Relaxed structures: YSe

In YSe, every Y atom was replaced by Sc or Pb. Each began in the structure of YSe, and the atoms and the lattice relaxed within its symmetry.

YSe (Fm-3m), relaxed in SCAN (GPAW):
{"group": "Fm-3m", "cell": {"a": 5.752}, "sites": [["Se", "4a", 0, 0, 0], ["Y", "4b", 0, 0, 0.5]]}

ScSe (Fm-3m), relaxed in SCAN (GPAW):
{"group": "Fm-3m", "cell": {"a": 5.46}, "sites": [["Sc", "4b", 0, 0, 0.5], ["Se", "4a", 0, 0, 0]]}

ScSe (Fm-3m), held on the lattice of YSe, relaxed in PBEsol (VASP):
{"group": "Fm-3m", "cell": {"a": 5.691}, "sites": [["Sc", "4b", 0, 0, 0.5], ["Se", "4a", 0, 0, 0]]}

ScSe (Fm-3m), held on the lattice of YSe, relaxed in SCAN (GPAW):
{"group": "Fm-3m", "cell": {"a": 5.752}, "sites": [["Sc", "4b", 0, 0, 0.5], ["Se", "4a", 0, 0, 0]]}

ScSe (Fm-3m), held on the lattice of YSe, relaxed in LDA (CP2K):
{"group": "Fm-3m", "cell": {"a": 5.633}, "sites": [["Sc", "4b", 0, 0, 0.5], ["Se", "4a", 0, 0, 0]]}
